Relaxed structures: ScBa2TaO6

The Sc and Ta atoms of ScBa2TaO6 were arranged in different patterns on the sites that they share. All patterns used one cell of 20 atoms with 4 of these sites, and the atoms and the lattice relaxed.

ScBa2TaO6 (Pmm2), relaxed in r2SCAN (VASP):
{"group": "Pmm2", "cell": {"a": 4.105, "b": 8.322, "c": 4.13}, "sites": [["Ba", "2g", 0, 0.229, 0.9569], ["O", "1a", 0, 0, 0.4618], ["O", "1b", 0, 0.5, 0.4648], ["O", "1c", 0.5, 0, 0.9631], ["O", "1d", 0.5, 0.5, 0.9709], ["O", "2h", 0.5, 0.2662, 0.4702], ["Sc", "1c", 0.5, 0, 0.4621], ["Ta", "1d", 0.5, 0.5, 0.4425]]}

ScBa2TaO6 (Pmm2), relaxed in PW91 (SIESTA):
{"group": "Pmm2", "cell": {"a": 4.121, "b": 8.366, "c": 4.152}, "sites": [["Ba", "2g", 0, 0.2295, 0.956], ["O", "1a", 0, 0, 0.4609], ["O", "1b", 0, 0.5, 0.4663], ["O", "1c", 0.5, 0, 0.9628], ["O", "1d", 0.5, 0.5, 0.972], ["O", "2h", 0.5, 0.2662, 0.4717], ["Sc", "1c", 0.5, 0, 0.4615], ["Ta", "1d", 0.5, 0.5, 0.4409]]}

ScBa2TaO6 (Fm-3m), P4/mmm order with 100% unlike pairs, relaxed in r2SCAN (VASP):
{"group": "Fm-3m", "cell": {"a": 8.248}, "sites": [["Ba", "8c", 0.25, 0.25, 0.25], ["O", "24e", 0, 0, 0.2574], ["Sc", "4a", 0, 0, 0], ["Ta", "4b", 0, 0, 0.5]]}

ScBa2TaO6 (Fm-3m), P4/mmm order with 100% unlike pairs, relaxed in PBE (GPAW):
{"group": "Fm-3m", "cell": {"a": 8.302}, "sites": [["Ba", "8c", 0.25, 0.25, 0.25], ["O", "24e", 0, 0, 0.257], ["Sc", "4a", 0, 0, 0], ["Ta", "4b", 0, 0, 0.5]]}

ScBa2TaO6 (started in Fm-3m), P4/mmm order with 100% unlike pairs, relaxed in PW91 (SIESTA):
{"group": "I4/mmm", "cell": {"a": 5.858, "c": 8.282}, "sites": [["Ba", "4d", 0, 0.5, 0.25], ["O", "4e", 0, 0, 0.257], ["O", "8h", 0.2429, 0.2429, 0.5], ["Sc", "2a", 0, 0, 0], ["Ta", "2b", 0, 0, 0.5]]}

ScBa2TaO6 (P4/mmm), P4/mmm order with 67% unlike pairs, relaxed in r2SCAN (VASP):
{"group": "P4/mmm", "cell": {"a": 5.854, "c": 4.108}, "sites": [["Ba", "2e", 0, 0.5, 0.5], ["O", "1b", 0, 0, 0.5], ["O", "1d", 0.5, 0.5, 0.5], ["O", "4j", 0.2388, 0.2388, 0], ["Sc", "1c", 0.5, 0.5, 0], ["Ta", "1a", 0, 0, 0]]}

ScBa2TaO6 (P4/mmm), P4/mmm order with 67% unlike pairs, relaxed in PBE (GPAW):
{"group": "P4/mmm", "cell": {"a": 5.894, "c": 4.134}, "sites": [["Ba", "2e", 0, 0.5, 0.5], ["O", "1b", 0, 0, 0.5], ["O", "1d", 0.5, 0.5, 0.5], ["O", "4j", 0.239, 0.239, 0], ["Sc", "1c", 0.5, 0.5, 0], ["Ta", "1a", 0, 0, 0]]}

ScBa2TaO6 (P4/mmm), P4/mmm order with 67% unlike pairs, relaxed in PW91 (SIESTA):
{"group": "P4/mmm", "cell": {"a": 5.88, "c": 4.126}, "sites": [["Ba", "2e", 0, 0.5, 0.5], ["O", "1b", 0, 0, 0.5], ["O", "1d", 0.5, 0.5, 0.5], ["O", "4j", 0.2391, 0.2391, 0], ["Sc", "1c", 0.5, 0.5, 0], ["Ta", "1a", 0, 0, 0]]}

ScBa2TaO6 (P4/mmm), P4/mmm order with 33% unlike pairs, relaxed in r2SCAN (VASP):
{"group": "P4/mmm", "cell": {"a": 4.108, "c": 8.335}, "sites": [["Ba", "2h", 0.5, 0.5, 0.2708], ["O", "2e", 0, 0.5, 0.5], ["O", "2f", 0, 0.5, 0], ["O", "2g", 0, 0, 0.2338], ["Sc", "1b", 0, 0, 0.5], ["Ta", "1a", 0, 0, 0]]}

ScBa2TaO6 (P4/mmm), P4/mmm order with 33% unlike pairs, relaxed in PBE (GPAW):
{"group": "P4/mmm", "cell": {"a": 4.134, "c": 8.405}, "sites": [["Ba", "2h", 0.5, 0.5, 0.271], ["O", "2e", 0, 0.5, 0.5], ["O", "2f", 0, 0.5, 0], ["O", "2g", 0, 0, 0.2338], ["Sc", "1b", 0, 0, 0.5], ["Ta", "1a", 0, 0, 0]]}

ScBa2TaO6 (P4/mmm), P4/mmm order with 33% unlike pairs, relaxed in PW91 (SIESTA):
{"group": "P4/mmm", "cell": {"a": 4.126, "c": 8.381}, "sites": [["Ba", "2h", 0.5, 0.5, 0.2703], ["O", "2e", 0, 0.5, 0.5], ["O", "2f", 0, 0.5, 0], ["O", "2g", 0, 0, 0.2339], ["Sc", "1b", 0, 0, 0.5], ["Ta", "1a", 0, 0, 0]]}
